Relaxed structures: SrAuZn3

In SrAuZn3, every Sr atom was replaced by Ca or La. Each began in the structure of SrAuZn3, and the atoms and the lattice relaxed within its symmetry.

SrAuZn3 (I4mm), relaxed in vdW-DF2 (VASP):
{"group": "I4mm", "cell": {"a": 4.499, "c": 11.735}, "sites": [["Au", "2a", 0, 0, 0.6082], ["Sr", "2a", 0, 0, 0.0025], ["Zn", "2a", 0, 0, 0.3783], ["Zn", "4b", 0, 0.5, 0.2531]]}

SrAuZn3 (I4mm), relaxed in HSE06 (our DFT code):
{"group": "I4mm", "cell": {"a": 4.304, "c": 11.535}, "sites": [["Au", "2a", 0, 0, 0.6113], ["Sr", "2a", 0, 0, 0.0007], ["Zn", "2a", 0, 0, 0.3825], ["Zn", "4b", 0, 0.5, 0.2503]]}

CaAuZn3 (I4mm), relaxed in vdW-DF2 (VASP):
{"group": "I4mm", "cell": {"a": 4.27, "c": 12.07}, "sites": [["Au", "2a", 0, 0, 0.6018], ["Ca", "2a", 0, 0, 0.0037], ["Zn", "2a", 0, 0, 0.3837], ["Zn", "4b", 0, 0.5, 0.253]]}

CaAuZn3 (I4mm), relaxed in r2SCAN+SOC (our DFT code):
{"group": "I4mm", "cell": {"a": 4.133, "c": 11.216}, "sites": [["Au", "2a", 0, 0, 0.6083], ["Ca", "2a", 0, 0, 0.9998], ["Zn", "2a", 0, 0, 0.3826], ["Zn", "4b", 0, 0.5, 0.2522]]}

CaAuZn3 (I4mm), relaxed in HSE06 (our DFT code):
{"group": "I4mm", "cell": {"a": 4.112, "c": 11.775}, "sites": [["Au", "2a", 0, 0, 0.6053], ["Ca", "2a", 0, 0, 0.0017], ["Zn", "2a", 0, 0, 0.3865], ["Zn", "4b", 0, 0.5, 0.2508]]}

LaAuZn3 (I4mm), relaxed in PBEsol (our DFT code) (doubtful: two programs disagree under PBEsol):
{"group": "I4mm", "cell": {"a": 4.196, "c": 11.097}, "sites": [["Au", "2a", 0, 0, 0.6108], ["La", "2a", 0, 0, 0.9979], ["Zn", "2a", 0, 0, 0.3795], ["Zn", "4b", 0, 0.5, 0.2535]]}

LaAuZn3 (I4mm), relaxed in vdW-DF2 (VASP):
{"group": "I4mm", "cell": {"a": 4.377, "c": 11.917}, "sites": [["Au", "2a", 0, 0, 0.6074], ["La", "2a", 0, 0, 0.9975], ["Zn", "2a", 0, 0, 0.3808], ["Zn", "4b", 0, 0.5, 0.2547]]}

LaAuZn3 (I4mm), relaxed in r2SCAN+SOC (our DFT code):
{"group": "I4mm", "cell": {"a": 4.241, "c": 11.12}, "sites": [["Au", "2a", 0, 0, 0.6118], ["La", "2a", 0, 0, 0.9985], ["Zn", "2a", 0, 0, 0.3788], ["Zn", "4b", 0, 0.5, 0.253]]}

LaAuZn3 (I4mm), relaxed in HSE06 (our DFT code) (doubtful: it relaxed to a cell whose proportions differ from the given one's by over 8%):
{"group": "I4mm", "cell": {"a": 4.187, "c": 11.757}, "sites": [["Au", "2a", 0, 0, 0.608], ["La", "2a", 0, 0, 0.9994], ["Zn", "2a", 0, 0, 0.3841], ["Zn", "4b", 0, 0.5, 0.2519]]}

LaAuZn3 (I4mm), held on the lattice of SrAuZn3, relaxed in r2SCAN (our DFT code):
{"group": "I4mm", "cell": {"a": 4.315, "c": 11.073}, "sites": [["Au", "2a", 0, 0, 0.613], ["La", "2a", 0, 0, 0.9982], ["Zn", "2a", 0, 0, 0.3776], ["Zn", "4b", 0, 0.5, 0.2532]]}

LaAuZn3 (I4mm), held on the lattice of SrAuZn3, relaxed in PBEsol (our DFT code):
{"group": "I4mm", "cell": {"a": 4.27, "c": 11.031}, "sites": [["Au", "2a", 0, 0, 0.6121], ["La", "2a", 0, 0, 0.9983], ["Zn", "2a", 0, 0, 0.3787], ["Zn", "4b", 0, 0.5, 0.253]]}

LaAuZn3 (I4mm), held on the lattice of SrAuZn3, relaxed in vdW-DF2 (VASP):
{"group": "I4mm", "cell": {"a": 4.499, "c": 11.739}, "sites": [["Au", "2a", 0, 0, 0.609], ["La", "2a", 0, 0, 0.9975], ["Zn", "2a", 0, 0, 0.3799], ["Zn", "4b", 0, 0.5, 0.2544]]}

LaAuZn3 (I4mm), held on the lattice of SrAuZn3, relaxed in r2SCAN+SOC (our DFT code):
{"group": "I4mm", "cell": {"a": 4.317, "c": 11.014}, "sites": [["Au", "2a", 0, 0, 0.6134], ["La", "2a", 0, 0, 0.9988], ["Zn", "2a", 0, 0, 0.3779], ["Zn", "4b", 0, 0.5, 0.2526]]}

LaAuZn3 (I4mm), held on the lattice of SrAuZn3, relaxed in HSE06 (our DFT code):
{"group": "I4mm", "cell": {"a": 4.304, "c": 11.535}, "sites": [["Au", "2a", 0, 0, 0.6107], ["La", "2a", 0, 0, 0.0004], ["Zn", "2a", 0, 0, 0.3831], ["Zn", "4b", 0, 0.5, 0.2505]]}
